Computed properties of TiSn3Se8 (C2/m)

The starting structure is that of SnSe2 (P-3m1), with 1/4 of the Sn replaced by Ti in one ordered arrangement.

VASP relaxed the cell in r2SCAN+D3(BJ), with PBE PAW potentials (Ti_sv, Se, Sn_d), a 450 eV cutoff, Gaussian smearing of 0.1 eV. A copy was also relaxed with PBE+D3(BJ) (VASP).

Computing times, on virtual CPUs of a shared server
Method | k-points | One run
r2SCAN+D3(BJ) (VASP) | 8×5×8 | not given
r2SCAN+D3(BJ) (GPAW) | 8×5×8 | 27 min on 8 CPUs
PBE+D3(BJ) (VASP) | 8×5×8 | not given
SCAN (VASP) | 8×5×8 | not given
One run is the wall time to compute the 12-atom cell from scratch, at fixed geometry with those k-points, plus any analysis of its bands, orbitals and charges, which differs between methods.

The density of states is a broadened average over interpolated bands, and can be 20% or more from the value at the Fermi level itself. The orbitals' densities at the program's own Fermi level add up to more than the r2SCAN+D3(BJ) density of states. Two such values in three are over 10% too low, and some by half.

Formation energy (eV/atom): r2SCAN+D3(BJ) gives −0.619, PBE+D3(BJ) gives −0.517
Volume per atom (Å³): r2SCAN+D3(BJ) gives 25.27, PBE+D3(BJ) gives 24.29
Density of states within 0.4 eV of E_F (states/eV per atom): r2SCAN+D3(BJ) gives 0.16, PBE+D3(BJ) gives 0.27

It has no band gap in r2SCAN+D3(BJ), and the states at the Fermi level are mainly Se p and Ti d.

The crystal is monoclinic (C2/m). Its primitive cell in POSCAR format:
TiSn3Se8
1.0
-3.7622 0 0
0 -6.5871 -0.0279
1.8811 3.358 12.2527
Ti Se Sn
1 8 3
Direct
0.5 0.5 0
0.6849 0.0152 0.3699
0.0606 0.7129 0.1212
0.1852 0.5162 0.3705
0.5622 0.2431 0.1243
0.4378 0.7569 0.8757
0.8148 0.4838 0.6295
0.9394 0.2871 0.8788
0.3151 0.9848 0.6301
0 0 0
0.7502 0.7508 0.5004
0.2498 0.2492 0.4996